BiSb3O8 (C2)

This crystal was built from BiO2 (C2/c) by replacing 75% of the Bi by Sb in an ordered pattern.

How was it computed?
Our DFT code relaxed the cell in r2SCAN, with our DFT code's soft PAW datasets, plane waves to 500 eV, Gaussian smearing of 0.02 eV. That geometry also served for the hybrid HSE06 (our DFT code). A copy was also relaxed with PBEsol (our DFT code).

Computing times, on virtual CPUs of a shared AMD EPYC server
Method | k-points | One run
r2SCAN (our DFT code) | 6×6×5 | 96 s on 1 CPU
PBEsol (our DFT code) | 6×6×5 | 64 s on 1 CPU
r2SCAN+D3(BJ)-ATM (our DFT code) | 6×6×5 | 56 s on 1 CPU
HSE06 (our DFT code) | 3×3×3 | 63 s on 1 CPU
HSE06+BSE (VASP) | 6×6×6 | not given
One run is the wall time to compute the 12-atom cell from scratch, at fixed geometry with those k-points, plus any analysis of its bands, orbitals and charges, which differs between methods. The time of a method with +BSE in its name includes its semilocal bands and screening, but not the run whose gap it borrows.

Spin-orbit coupling is left out of the properties listed below, though the crystal holds Bi and Sb.

Where are the atoms?
The crystal is monoclinic, C2 (No. 5), with a = 12.070 Å, b = 4.887 Å, c = 5.453 Å, β = 104.5°. Its sites are O 4c (0.0946, 0.091, 0.718), 4c (0.0954, 0.912, 0.210), 4c (0.1893, 0.463, 0.433), 4c (0.3095, 0.055, 0.075); Sb 4c (0.2510, 0.752, 0.248), 2a (0, 0.205, 0); Bi 2b (0, 0.750, 1/2). Bi has 4 O at 2.19 to 2.31 Å.

What does the calculation predict?
Property | r2SCAN | HSE06 | PBEsol
Band gap (eV) | 3.08 | 3.81 | 2.48
Formation energy (eV/atom) | −1.513 | n/a | −1.425
Volume per atom (Å³) | 12.97 | n/a | 12.91
Mean static permittivity | 20.6 | n/a | 22.8
Bulk modulus (GPa) | n/a | n/a | 93
Harmonic-mean electron mass (m_e) | 0.740 | n/a | 0.753

In r2SCAN the gap is indirect; the valence edge is mainly O p. Excitons were added by the Bethe-Salpeter equation (HSE06+BSE, in VASP), on r2SCAN bands moved rigidly to the gap of HSE06. In tests, such excitons' binding energies lay 10 to 90% above those of published calculations. The ions are held still. In a polar crystal their screening weakens the real binding, at times severalfold if it is well under 1 eV. The equation's k-mesh and limited bands can put its refractive index 5% off, or 10% near the absorption edge. HSE06's gap is often 1 to 3 eV too narrow in a wide-gap crystal, and about 1 eV in a thin film, which puts the excitons too low by as much, and an index up to 15% too high. In HSE06+BSE, the lowest direct exciton's binding energy is 0.42 eV and the mean refractive index at 589 nm is 2.31. The binding energy counts from the smallest direct gap, and that exciton is dark or weak.

What is known of its stability?
At 0 K, r2SCAN finds no imaginary vibration at the zone centre. Its r2SCAN energy of mixing from BiO2 and SbO2 in the C2/c structure is −115 meV/atom.